Relaxed structures: GaAlPSb

In GaAlPSb, every Sb atom was replaced by N or Bi. Each began in the structure of GaAlPSb, and the atoms and the lattice relaxed within its symmetry.

GaAlPSb (Pmm2), relaxed in PBE (GPAW):
{"group": "Pmm2", "cell": {"a": 4.14, "b": 4.153, "c": 5.876}, "sites": [["Al", "1a", 0, 0, 0.0276], ["Ga", "1d", 0.5, 0.5, 0.4749], ["P", "1c", 0.5, 0, 0.2469], ["Sb", "1b", 0, 0.5, 0.7506]]}

GaAlPSb (Pmm2), relaxed in r2SCAN+rVV10 (VASP):
{"group": "Pmm2", "cell": {"a": 4.091, "b": 4.092, "c": 5.805}, "sites": [["Al", "1a", 0, 0, 0.9712], ["Ga", "1d", 0.5, 0.5, 0.5262], ["P", "1b", 0, 0.5, 0.7513], ["Sb", "1c", 0.5, 0, 0.2514]]}

GaAlPSb (Pmm2), relaxed in LDA (SIESTA):
{"group": "Pmm2", "cell": {"a": 4.074, "b": 4.08, "c": 5.778}, "sites": [["Al", "1a", 0, 0, 0.9718], ["Ga", "1d", 0.5, 0.5, 0.5259], ["P", "1b", 0, 0.5, 0.7511], ["Sb", "1c", 0.5, 0, 0.2512]]}

GaAlPBi (Pmm2), relaxed in PBEsol (VASP):
{"group": "Pmm2", "cell": {"a": 4.146, "b": 4.148, "c": 5.924}, "sites": [["Al", "1a", 0, 0, 0.9644], ["Bi", "1c", 0.5, 0, 0.2508], ["Ga", "1d", 0.5, 0.5, 0.5336], ["P", "1b", 0, 0.5, 0.7512]]}

GaAlPBi (Pmm2), relaxed in PBE (GPAW):
{"group": "Pmm2", "cell": {"a": 4.195, "b": 4.219, "c": 6.005}, "sites": [["Al", "1a", 0, 0, 0.0347], ["Bi", "1b", 0, 0.5, 0.7511], ["Ga", "1d", 0.5, 0.5, 0.4676], ["P", "1c", 0.5, 0, 0.2466]]}

GaAlPBi (Pmm2), relaxed in r2SCAN+rVV10 (VASP):
{"group": "Pmm2", "cell": {"a": 4.141, "b": 4.144, "c": 5.911}, "sites": [["Al", "1a", 0, 0, 0.0348], ["Bi", "1b", 0, 0.5, 0.7497], ["Ga", "1d", 0.5, 0.5, 0.4673], ["P", "1c", 0.5, 0, 0.2481]]}

GaAlPBi (Pmm2), relaxed in LDA (SIESTA):
{"group": "Pmm2", "cell": {"a": 4.133, "b": 4.134, "c": 5.902}, "sites": [["Al", "1a", 0, 0, 0.9646], ["Bi", "1c", 0.5, 0, 0.2506], ["Ga", "1d", 0.5, 0.5, 0.5332], ["P", "1b", 0, 0.5, 0.7515]]}

GaAlPBi (Pmm2), held on the lattice of GaAlPSb, relaxed in PBEsol (VASP):
{"group": "Pmm2", "cell": {"a": 4.092, "b": 4.097, "c": 5.807}, "sites": [["Al", "1a", 0, 0, 0.9635], ["Bi", "1c", 0.5, 0, 0.2508], ["Ga", "1d", 0.5, 0.5, 0.5346], ["P", "1b", 0, 0.5, 0.7511]]}

GaAlPBi (Pmm2), held on the lattice of GaAlPSb, relaxed in LDA (SIESTA):
{"group": "Pmm2", "cell": {"a": 4.074, "b": 4.08, "c": 5.778}, "sites": [["Al", "1a", 0, 0, 0.9635], ["Bi", "1c", 0.5, 0, 0.2505], ["Ga", "1d", 0.5, 0.5, 0.5344], ["P", "1b", 0, 0.5, 0.7515]]}
